Computed properties of LaGa4Al (Cmcm)

The starting structure is a calculated one from the Alexandria database (agm002329322).

How was it computed?
We optimised the atoms and lattice with plane-wave r2SCAN in our DFT code, keeping the symmetry. We then ran SG4 (VASP) on the result. For comparison we relaxed it with PBEsol (our DFT code) and the machine-learned potential SevenNet-0.

Computing times, on virtual CPUs of a shared AMD EPYC server
Method | k-points | One run
r2SCAN (our DFT code) | 7×7×5 | 94 s on 1 CPU
PBEsol (our DFT code) | 7×7×5 | 47 s on 1 CPU
SG4 (VASP) | 7×7×5 | not given
r2SCAN+SOC (our DFT code) | 7×7×5 | 84 s on 2 CPUs
HSE06 (our DFT code) | 7×7×5 | 46 s on 12 CPUs
SevenNet-0 | n/a | under 1 s on 1 CPU
One run is the wall time to compute the 12-atom cell from scratch, at fixed geometry with those k-points, plus any analysis of its bands, orbitals and charges, which differs between methods.

SG4 is a GGA for solids, built on the semiclassical atom's expansion to fourth order. The density of states is a broadened average over interpolated bands, and can be 20% or more from the value at the Fermi level itself.

What does the calculation predict?
Formation energy (eV/atom): r2SCAN gives −0.357, PBEsol gives −0.366, SevenNet-0 gives −0.413
Volume per atom (Å³): r2SCAN gives 20.23, PBEsol gives 19.73, SevenNet-0 gives 20.41
Bulk modulus (GPa): PBEsol gives 69, SevenNet-0 gives 59
Density of states within 0.4 eV of E_F (states/eV per atom): r2SCAN gives 0.41, PBEsol gives 0.45, SG4 gives 0.45
Highest phonon at Γ (cm⁻¹): PBEsol gives 303, SevenNet-0 gives 277

It has no band gap in r2SCAN. It has none in HSE06 either. r2SCAN in the program GPAW has no result, as it didn't converge within the allowed steps.

What is known of its stability?
At 0 K, PBEsol finds no imaginary vibration at the zone centre.

Where are the atoms?
{"space_group": "Cmcm (No. 63)", "abc_angstrom": [4.504, 16.523, 6.523], "angles": [90, 90, 90], "sites": [["Al", "4c", 0, 0.2766, 0.25], ["Ga", "4a", 0, 0, 0], ["Ga", "4c", 0, 0.432, 0.25], ["Ga", "8f", 0, 0.1732, 0.5561], ["La", "4c", 0, 0.6144, 0.25]]}